Relaxed structures: TiCo4Au

In TiCo4Au, one Ti atom in 4 was replaced by V or Nb. All runs used one cell of 24 atoms, in which the atoms and the lattice relaxed.

V substituting for Ti in TiCo4Au (F-43m), 1 in 4, spin-polarized, relaxed in r2SCAN (VASP) (doubtful):
{"group": "P-43m", "cell": {"a": 6.723}, "sites": [["Au", "4e", 0.2492, 0.2492, 0.2492], ["Co", "4e", 0.3754, 0.3754, 0.6246], ["Co", "12i", 0.1257, 0.1257, 0.6264], ["Ti", "3c", 0, 0.5, 0.5], ["V", "1a", 0, 0, 0]]}

V substituting for Ti in TiCo4Au (F-43m), 1 in 4, spin-polarized, relaxed in PBEsol (Quantum ESPRESSO) (doubtful):
{"group": "P-43m", "cell": {"a": 6.627}, "sites": [["Au", "4e", 0.25, 0.25, 0.25], ["Co", "4e", 0.375, 0.375, 0.625], ["Co", "12i", 0.124, 0.124, 0.6269], ["Ti", "3c", 0, 0.5, 0.5], ["V", "1a", 0, 0, 0]]}

Nb substituting for Ti in TiCo4Au (F-43m), 1 in 4, spin-polarized, relaxed in r2SCAN (VASP) (doubtful):
{"group": "P-43m", "cell": {"a": 6.737}, "sites": [["Au", "4e", 0.2506, 0.2506, 0.2506], ["Co", "4e", 0.3735, 0.3735, 0.6265], ["Co", "12i", 0.126, 0.126, 0.6246], ["Nb", "1a", 0, 0, 0], ["Ti", "3c", 0, 0.5, 0.5]]}

Nb substituting for Ti in TiCo4Au (F-43m), 1 in 4, spin-polarized, relaxed in PBEsol (Quantum ESPRESSO) (doubtful):
{"group": "P-43m", "cell": {"a": 6.646}, "sites": [["Au", "4e", 0.2514, 0.2514, 0.2514], ["Co", "4e", 0.375, 0.375, 0.625], ["Co", "12i", 0.125, 0.125, 0.6246], ["Nb", "1a", 0, 0, 0], ["Ti", "3c", 0, 0.5, 0.5]]}
